Relaxed structures: Al3AsSb2

In Al3AsSb2, one Sb atom in 12 (site 3 of 4) was replaced by Ge, Se or Sn. All runs used one cell of 36 atoms, in which the atoms and the lattice relaxed.

Ge substituting for Sb (site 3 of 4) in Al3AsSb2 (P3m1), 1 in 12, relaxed in PBEsol (VASP):
{"group": "P31m", "cell": {"a": 7.28, "c": 20.973}, "sites": [["Al", "1a", 0, 0, 0.3256], ["Al", "1a", 0, 0, 0.6641], ["Al", "1a", 0, 0, 0.9993], ["Al", "2b", "1/3", "2/3", 0.3278], ["Al", "2b", "1/3", "2/3", 0.6715], ["Al", "2b", "1/3", "2/3", 0.9986], ["Al", "3c", 0, 0.3111, 0.5028], ["Al", "3c", 0, 0.3325, 0.8454], ["Al", "3c", 0, 0.3345, 0.1523], ["As", "1a", 0, 0, 0.8814], ["As", "2b", "1/3", "2/3", 0.8805], ["As", "3c", 0, 0.3339, 0.0345], ["Ge", "1a", 0, 0, 0.5471], ["Sb", "1a", 0, 0, 0.199], ["Sb", "2b", "1/3", "2/3", 0.2007], ["Sb", "2b", "1/3", "2/3", 0.5448], ["Sb", "3c", 0, 0.3287, 0.7181], ["Sb", "3c", 0, 0.3316, 0.3752]]}

Se substituting for Sb (site 3 of 4) in Al3AsSb2 (P3m1), 1 in 12, spin-polarized, relaxed in PBEsol (VASP):
{"group": "P31m", "cell": {"a": 7.315, "c": 20.887}, "sites": [["Al", "1a", 0, 0, 0.3291], ["Al", "1a", 0, 0, 0.6763], ["Al", "1a", 0, 0, 0.9997], ["Al", "2b", "1/3", "2/3", 0.001], ["Al", "2b", "1/3", "2/3", 0.3263], ["Al", "2b", "1/3", "2/3", 0.6722], ["Al", "3c", 0, 0.3233, 0.4997], ["Al", "3c", 0, 0.332, 0.1526], ["Al", "3c", 0, 0.3355, 0.8479], ["As", "1a", 0, 0, 0.1186], ["As", "2b", "1/3", "2/3", 0.1199], ["As", "3c", 0, 0.3344, 0.9662], ["Sb", "1a", 0, 0, 0.8029], ["Sb", "2b", "1/3", "2/3", 0.4538], ["Sb", "2b", "1/3", "2/3", 0.7996], ["Sb", "3c", 0, 0.3295, 0.6266], ["Sb", "3c", 0, 0.3313, 0.2815], ["Se", "1a", 0, 0, 0.4545]]}

Sn substituting for Sb (site 3 of 4) in Al3AsSb2 (P3m1), 1 in 12, relaxed in PBEsol (VASP):
{"group": "P31m", "cell": {"a": 7.31, "c": 21.078}, "sites": [["Al", "1a", 0, 0, 0.001], ["Al", "1a", 0, 0, 0.3271], ["Al", "1a", 0, 0, 0.6739], ["Al", "2b", "1/3", "2/3", 0.0003], ["Al", "2b", "1/3", "2/3", 0.3269], ["Al", "2b", "1/3", "2/3", 0.6754], ["Al", "3c", 0, 0.3283, 0.5016], ["Al", "3c", 0, 0.3324, 0.8481], ["Al", "3c", 0, 0.3344, 0.1528], ["As", "1a", 0, 0, 0.1186], ["As", "2b", "1/3", "2/3", 0.1177], ["As", "3c", 0, 0.3328, 0.9654], ["Sb", "1a", 0, 0, 0.8005], ["Sb", "2b", "1/3", "2/3", 0.454], ["Sb", "2b", "1/3", "2/3", 0.8016], ["Sb", "3c", 0, 0.3333, 0.2796], ["Sb", "3c", 0, 0.3351, 0.6279], ["Sn", "1a", 0, 0, 0.4515]]}
